Relaxed structures: BaCaAg2Sn2

Biaxial strain was applied to BaCaAg2Sn2 in the (100) plane. Positive strain is tensile. Indices refer to the conventional cell of the ordered crystal (Imm2). The atoms and the rest of the lattice relaxed, so that the only stress is the imposed one.

BaCaAg2Sn2 (Imm2), relaxed in PBEsol (our DFT code):
{"group": "Imm2", "cell": {"a": 4.878, "b": 7.816, "c": 8.303}, "sites": [["Ag", "4d", 0, 0.2169, 0.372], ["Ba", "2b", 0, 0.5, 0.0797], ["Ca", "2a", 0, 0, 0.0108], ["Sn", "4d", 0, 0.3045, 0.7009]]}

BaCaAg2Sn2 (Imm2), relaxed in r2SCAN+SOC (our DFT code):
{"group": "Imm2", "cell": {"a": 4.918, "b": 7.942, "c": 8.464}, "sites": [["Ag", "4d", 0, 0.2267, 0.6274], ["Ba", "2b", 0, 0.5, 0.9246], ["Ca", "2a", 0, 0, 0.9866], ["Sn", "4d", 0, 0.3053, 0.2988]]}

BaCaAg2Sn2 (Imm2), relaxed in mBEEF (VASP):
{"group": "Imm2", "cell": {"a": 4.898, "b": 8.032, "c": 8.43}, "sites": [["Ag", "4d", 0, 0.2301, 0.373], ["Ba", "2b", 0, 0.5, 0.0745], ["Ca", "2a", 0, 0, 0.0126], ["Sn", "4d", 0, 0.3055, 0.7016]]}

BaCaAg2Sn2 (Imm2), relaxed in HSE06 (our DFT code):
{"group": "Imm2", "cell": {"a": 4.946, "b": 7.925, "c": 8.516}, "sites": [["Ag", "4d", 0, 0.228, 0.6274], ["Ba", "2b", 0, 0.5, 0.9267], ["Ca", "2a", 0, 0, 0.9856], ["Sn", "4d", 0, 0.3048, 0.2983]]}

BaCaAg2Sn2 (Imm2), -0.75% biaxial strain in the (100) plane, relaxed in r2SCAN (our DFT code):
{"group": "Imm2", "cell": {"a": 4.945, "b": 7.888, "c": 8.404}, "sites": [["Ag", "4d", 0, 0.2234, 0.372], ["Ba", "2b", 0, 0.5, 0.0771], ["Ca", "2a", 0, 0, 0.013], ["Sn", "4d", 0, 0.3048, 0.7011]]}

BaCaAg2Sn2 (Imm2), -0.75% biaxial strain in the (100) plane, relaxed in PBEsol (our DFT code):
{"group": "Imm2", "cell": {"a": 4.906, "b": 7.757, "c": 8.24}, "sites": [["Ag", "4d", 0, 0.2131, 0.3714], ["Ba", "2b", 0, 0.5, 0.0814], ["Ca", "2a", 0, 0, 0.0105], ["Sn", "4d", 0, 0.304, 0.7009]]}

BaCaAg2Sn2 (Imm2), -0.75% biaxial strain in the (100) plane, relaxed in r2SCAN+SOC (our DFT code):
{"group": "Imm2", "cell": {"a": 4.944, "b": 7.883, "c": 8.4}, "sites": [["Ag", "4d", 0, 0.2232, 0.628], ["Ba", "2b", 0, 0.5, 0.9229], ["Ca", "2a", 0, 0, 0.987], ["Sn", "4d", 0, 0.3049, 0.2989]]}

BaCaAg2Sn2 (Imm2), -0.75% biaxial strain in the (100) plane, relaxed in HSE06 (our DFT code):
{"group": "Imm2", "cell": {"a": 4.968, "b": 7.867, "c": 8.448}, "sites": [["Ag", "4d", 0, 0.225, 0.3721], ["Ba", "2b", 0, 0.5, 0.0748], ["Ca", "2a", 0, 0, 0.0138], ["Sn", "4d", 0, 0.3044, 0.7017]]}

BaCaAg2Sn2 (Imm2), -1.5% biaxial strain in the (100) plane, relaxed in r2SCAN (our DFT code):
{"group": "Imm2", "cell": {"a": 4.972, "b": 7.828, "c": 8.34}, "sites": [["Ag", "4d", 0, 0.2197, 0.3715], ["Ba", "2b", 0, 0.5, 0.0788], ["Ca", "2a", 0, 0, 0.0124], ["Sn", "4d", 0, 0.3045, 0.7011]]}

BaCaAg2Sn2 (Imm2), -1.5% biaxial strain in the (100) plane, relaxed in PBEsol (our DFT code):
{"group": "Imm2", "cell": {"a": 4.934, "b": 7.698, "c": 8.178}, "sites": [["Ag", "4d", 0, 0.2098, 0.3708], ["Ba", "2b", 0, 0.5, 0.083], ["Ca", "2a", 0, 0, 0.0101], ["Sn", "4d", 0, 0.3036, 0.7009]]}

BaCaAg2Sn2 (Imm2), -1.5% biaxial strain in the (100) plane, relaxed in r2SCAN+SOC (our DFT code):
{"group": "Imm2", "cell": {"a": 4.97, "b": 7.823, "c": 8.337}, "sites": [["Ag", "4d", 0, 0.2196, 0.3715], ["Ba", "2b", 0, 0.5, 0.0788], ["Ca", "2a", 0, 0, 0.0125], ["Sn", "4d", 0, 0.3045, 0.7011]]}

BaCaAg2Sn2 (Imm2), -1.5% biaxial strain in the (100) plane, relaxed in HSE06 (our DFT code):
{"group": "Imm2", "cell": {"a": 4.992, "b": 7.808, "c": 8.384}, "sites": [["Ag", "4d", 0, 0.222, 0.3717], ["Ba", "2b", 0, 0.5, 0.0763], ["Ca", "2a", 0, 0, 0.0133], ["Sn", "4d", 0, 0.3039, 0.7017]]}

BaCaAg2Sn2 (Imm2), -2.25% biaxial strain in the (100) plane, relaxed in r2SCAN (our DFT code):
{"group": "Imm2", "cell": {"a": 4.999, "b": 7.768, "c": 8.277}, "sites": [["Ag", "4d", 0, 0.216, 0.3709], ["Ba", "2b", 0, 0.5, 0.0806], ["Ca", "2a", 0, 0, 0.0119], ["Sn", "4d", 0, 0.3041, 0.7011]]}

BaCaAg2Sn2 (Imm2), -2.25% biaxial strain in the (100) plane, relaxed in PBEsol (our DFT code):
{"group": "Imm2", "cell": {"a": 4.962, "b": 7.639, "c": 8.116}, "sites": [["Ag", "4d", 0, 0.2072, 0.3702], ["Ba", "2b", 0, 0.5, 0.0842], ["Ca", "2a", 0, 0, 0.0098], ["Sn", "4d", 0, 0.3031, 0.701]]}

BaCaAg2Sn2 (Imm2), -2.25% biaxial strain in the (100) plane, relaxed in r2SCAN+SOC (our DFT code):
{"group": "Imm2", "cell": {"a": 4.997, "b": 7.764, "c": 8.273}, "sites": [["Ag", "4d", 0, 0.216, 0.3709], ["Ba", "2b", 0, 0.5, 0.0805], ["Ca", "2a", 0, 0, 0.012], ["Sn", "4d", 0, 0.3041, 0.7011]]}

BaCaAg2Sn2 (Imm2), -2.25% biaxial strain in the (100) plane, relaxed in mBEEF (VASP):
{"group": "Imm2", "cell": {"a": 4.972, "b": 7.852, "c": 8.239}, "sites": [["Ag", "4d", 0, 0.2209, 0.3711], ["Ba", "2b", 0, 0.5, 0.0789], ["Ca", "2a", 0, 0, 0.0124], ["Sn", "4d", 0, 0.3044, 0.7014]]}

BaCaAg2Sn2 (Imm2), -2.25% biaxial strain in the (100) plane, relaxed in HSE06 (our DFT code):
{"group": "Imm2", "cell": {"a": 5.016, "b": 7.748, "c": 8.321}, "sites": [["Ag", "4d", 0, 0.2189, 0.3712], ["Ba", "2b", 0, 0.5, 0.0778], ["Ca", "2a", 0, 0, 0.0127], ["Sn", "4d", 0, 0.3035, 0.7017]]}

BaCaAg2Sn2 (Imm2), -2.25% biaxial strain in the (100) plane, other dimensions held, relaxed in r2SCAN (our DFT code):
{"group": "Imm2", "cell": {"a": 4.921, "b": 7.768, "c": 8.277}, "sites": [["Ag", "4d", 0, 0.2183, 0.3717], ["Ba", "2b", 0, 0.5, 0.08], ["Ca", "2a", 0, 0, 0.0107], ["Sn", "4d", 0, 0.3046, 0.7011]]}

BaCaAg2Sn2 (Imm2), -2.25% biaxial strain in the (100) plane, other dimensions held, relaxed in PBEsol (our DFT code):
{"group": "Imm2", "cell": {"a": 4.878, "b": 7.639, "c": 8.116}, "sites": [["Ag", "4d", 0, 0.2088, 0.6289], ["Ba", "2b", 0, 0.5, 0.9159], ["Ca", "2a", 0, 0, 0.9917], ["Sn", "4d", 0, 0.3037, 0.2991]]}

BaCaAg2Sn2 (Imm2), -2.25% biaxial strain in the (100) plane, other dimensions held, relaxed in r2SCAN+SOC (our DFT code):
{"group": "Imm2", "cell": {"a": 4.918, "b": 7.764, "c": 8.273}, "sites": [["Ag", "4d", 0, 0.2182, 0.3717], ["Ba", "2b", 0, 0.5, 0.08], ["Ca", "2a", 0, 0, 0.0106], ["Sn", "4d", 0, 0.3046, 0.7011]]}

BaCaAg2Sn2 (Imm2), -2.25% biaxial strain in the (100) plane, other dimensions held, relaxed in HSE06 (our DFT code):
{"group": "Imm2", "cell": {"a": 4.948, "b": 7.748, "c": 8.321}, "sites": [["Ag", "4d", 0, 0.2206, 0.6282], ["Ba", "2b", 0, 0.5, 0.9225], ["Ca", "2a", 0, 0, 0.9882], ["Sn", "4d", 0, 0.3039, 0.2982]]}
